Relaxed structures: PbZn2SnS4

In PbZn2SnS4, every S atom was replaced by Se or Te. Each began in the structure of PbZn2SnS4, and the atoms and the lattice relaxed within its symmetry.

PbZn2SnS4 (Pmmm), unstable to distortion according to a learned potential, relaxed in PBEsol (VASP):
{"group": "Pmmm", "cell": {"a": 3.863, "b": 5.456, "c": 7.758}, "sites": [["Pb", "1h", 0.5, 0.5, 0.5], ["S", "1b", 0.5, 0, 0], ["S", "1d", 0.5, 0, 0.5], ["S", "2r", 0, 0.5, 0.2403], ["Sn", "1f", 0.5, 0.5, 0], ["Zn", "2q", 0, 0, 0.2494]]}

PbZn2SnSe4 (Pmmm), unstable to distortion according to a learned potential, relaxed in PBEsol (VASP):
{"group": "Pmmm", "cell": {"a": 4.026, "b": 5.685, "c": 8.075}, "sites": [["Pb", "1h", 0.5, 0.5, 0.5], ["Se", "1b", 0.5, 0, 0], ["Se", "1d", 0.5, 0, 0.5], ["Se", "2r", 0, 0.5, 0.2419], ["Sn", "1f", 0.5, 0.5, 0], ["Zn", "2q", 0, 0, 0.2502]]}

PbZn2SnTe4 (Pmmm), unstable to distortion according to a learned potential, relaxed in PBEsol (VASP):
{"group": "Pmmm", "cell": {"a": 4.267, "b": 6.048, "c": 8.599}, "sites": [["Pb", "1h", 0.5, 0.5, 0.5], ["Sn", "1f", 0.5, 0.5, 0], ["Te", "1b", 0.5, 0, 0], ["Te", "1d", 0.5, 0, 0.5], ["Te", "2r", 0, 0.5, 0.243], ["Zn", "2q", 0, 0, 0.2496]]}

PbZn2SnSe4 (Pmmm), held on the lattice of PbZn2SnS4, relaxed in r2SCAN (VASP):
{"group": "Pmmm", "cell": {"a": 3.898, "b": 5.506, "c": 7.836}, "sites": [["Pb", "1h", 0.5, 0.5, 0.5], ["Se", "1b", 0.5, 0, 0], ["Se", "1d", 0.5, 0, 0.5], ["Se", "2r", 0, 0.5, 0.2414], ["Sn", "1f", 0.5, 0.5, 0], ["Zn", "2q", 0, 0, 0.2501]]}

PbZn2SnSe4 (Pmmm), held on the lattice of PbZn2SnS4, relaxed in PBEsol (VASP):
{"group": "Pmmm", "cell": {"a": 3.863, "b": 5.456, "c": 7.758}, "sites": [["Pb", "1h", 0.5, 0.5, 0.5], ["Se", "1b", 0.5, 0, 0], ["Se", "1d", 0.5, 0, 0.5], ["Se", "2r", 0, 0.5, 0.2417], ["Sn", "1f", 0.5, 0.5, 0], ["Zn", "2q", 0, 0, 0.2501]]}
